Relaxed structures: In2GeSiO7

One point defect at a time was put into In2GeSiO7: O vacancy (site 3 of 5); Si-on-In antisite; H interstitial. The perfect cell has 33 atoms. Its lattice was held, and the atoms relaxed.

A neutral Si-on-In antisite in In2GeSiO7 (Cm), 33-atom cell, relaxed in PBEsol (VASP):
33
Lattice="5.5761 0 4.7609 4.3239 -4.3852 -4.728 4.3239 4.3852 -4.728" pbc="T T T"
Ge 10.114 0.122 -7.715
O 8.314 0.619 -7.638
Si 6.942 0.016 -6.866
O 7.188 -1.411 -6.086
O 10.295 -0.05 -5.941
O 6.447 1.164 -5.771
Si 7.651 -2.563 -4.971
In 7.617 2.605 -4.674
In 10.81 1.57 -4.566
In 4.119 -1.88 -4.421
O 6.109 -2.723 -4.03
O 5.67 2.939 -3.852
O 8.532 -1.624 -3.766
O 8.909 1.26 -3.599
O 11.404 -0.161 -3.315
O 4.648 -0.067 -3.249
Ge 8.509 -0.211 -2.668
O 6.961 0.282 -1.967
Si 5.367 0.008 -1.77
O 9.525 -0.332 -1.209
O 2.851 0.266 -1.121
O 8.656 3.013 -1.057
O 8.37 -3.028 -0.926
O 5.172 -1.39 -0.913
O 4.968 1.356 -0.825
In 9.965 1.519 -0.111
In 6.635 2.652 -0.063
O 8.014 1.391 0.887
O 7.775 -1.48 1.285
O 3.471 -0.032 1.5
Ge 7.637 0.118 2.033
O 5.934 0.387 2.326
Si 4.442 0.052 2.863

A neutral H interstitial in In2GeSiO7 (Cm), 33-atom cell, relaxed in PBEsol (VASP):
34
Lattice="5.5761 0 4.7609 4.3239 -4.3852 -4.728 4.3239 4.3852 -4.728" pbc="T T T"
Ge 9.805 -0.125 -7.469
O 8.084 -0.263 -7.184
Si 6.559 -0.127 -6.695
O 10.533 -0.205 -5.866
O 6.176 -1.443 -5.777
O 6.388 1.236 -5.782
In 7.477 -2.758 -4.762
In 4.5 1.643 -4.788
In 7.651 2.676 -4.815
O 8.775 -1.478 -3.677
O 5.814 2.814 -3.689
O 5.646 -2.966 -3.592
O 9.007 1.51 -3.58
O 11.184 -0.08 -3.275
O 4.454 -0.058 -3.25
Ge 8.626 -0.025 -2.73
O 6.912 0.159 -2.503
H 9.194 2.375 -2.426
Si 5.435 -0.021 -1.903
O 9.294 3.012 -1.587
O 2.57 -0.05 -1.24
O 9.351 -0.05 -1.146
O 8.652 -3.181 -0.987
O 5.27 -1.412 -1.03
O 5.088 1.313 -1.014
In 6.629 -2.831 -0.017
In 9.862 -1.771 0.065
In 6.38 2.511 0.233
O 8.174 1.629 0.854
O 7.886 -1.475 0.983
O 3.622 0.002 1.359
Ge 7.869 0.11 1.786
O 6.113 0.649 1.802
Si 4.733 0.177 2.545
